Relaxed structures: CdSiN2

Films of CdSiN2 with (11-20) faces were cut to different thicknesses. Each has the bulk's composition, and bare surfaces. Indices refer to the conventional cell of the ordered crystal (R3m). The in-plane lattice was held at the bulk's, and all atoms relaxed.

The (11-20) surface of CdSiN2 (R3m), 4.8 Å film, relaxed in PBE (VASP):
12
Lattice="6.0544 0 0 -1.6586 5.2321 0 0 0 16.1689" pbc="T T F"
N 0.795 3.177 6.098
Cd 1.467 5.201 6.422
N 5.204 0.802 6.698
Si -0.558 2.488 6.738
Si 0.066 0.1 8.084
N 1.716 0.562 8.084
Cd 2.167 2.682 8.084
N 4.482 3.405 8.084
Si -0.558 2.488 9.431
N 5.204 0.802 9.471
Cd 1.467 5.201 9.747
N 0.795 3.177 10.071

The (11-20) surface of CdSiN2 (R3m), 6.3 Å film, relaxed in PBE (VASP):
16
Lattice="6.0544 0 0 -1.6586 5.2321 0 0 0 17.7534" pbc="T T F"
N 0.778 3.121 6.029
Cd 1.454 5.139 6.392
Si -0.543 2.52 6.822
N 5.133 0.844 6.873
Cd 2.21 2.676 7.914
Si 0.12 0.066 8.032
N 1.74 0.542 8.035
N 4.492 3.405 8.038
N 5.322 0.789 9.715
Si -0.709 2.682 9.721
N 0.911 3.158 9.718
Cd 3.04 0.06 9.839
N 4.304 3.46 10.88
Si -1.372 5.136 10.931
Cd 2.284 2.523 11.361
N 1.607 0.505 11.725

The (11-20) surface of CdSiN2 (R3m), 7.9 Å film, relaxed in PBE (VASP):
20
Lattice="6.0544 0 0 -1.6586 5.2321 0 0 0 19.3378" pbc="T T F"
N 0.704 3.115 5.982
Cd 1.451 5.114 6.311
Si -0.564 2.494 6.836
N 5.108 0.824 6.898
N 1.745 0.545 7.912
Cd 2.199 2.672 7.871
Si 0.125 0.09 8.085
N 4.507 3.394 8.146
Cd 3.058 0.112 9.669
N 5.408 0.727 9.669
Si -0.665 2.67 9.669
N 0.938 3.164 9.669
N 4.507 3.394 11.192
Si 0.125 0.09 11.253
N 1.745 0.545 11.426
Cd 2.199 2.672 11.467
N 5.108 0.824 12.44
Si -0.564 2.494 12.502
Cd 1.451 5.114 13.026
N 0.704 3.115 13.356

The (11-20) surface of CdSiN2 (R3m), 9.5 Å film, relaxed in PBE (VASP):
24
Lattice="6.0544 0 0 -1.6586 5.2321 0 0 0 20.9223" pbc="T T F"
N 0.661 3.094 5.953
Cd 1.411 5.091 6.3
Si -0.578 2.497 6.87
N 5.066 0.83 6.969
Cd 2.23 2.651 7.78
N 1.722 0.541 7.907
Si 0.112 0.08 8.11
N 4.493 3.4 8.164
N 0.961 3.152 9.543
Cd 3.071 0.091 9.626
Si -0.636 2.685 9.699
N 5.394 0.741 9.754
Si 0.193 0.069 11.223
N 4.565 3.357 11.168
Cd 2.242 2.707 11.296
N 1.79 0.536 11.38
N 5.322 0.784 12.758
Si -0.717 2.696 12.813
N 0.893 3.157 13.015
Cd 3.059 0.034 13.143
N 4.237 3.446 13.954
Si -1.407 5.113 14.053
Cd 2.24 2.475 14.622
N 1.49 0.478 14.969
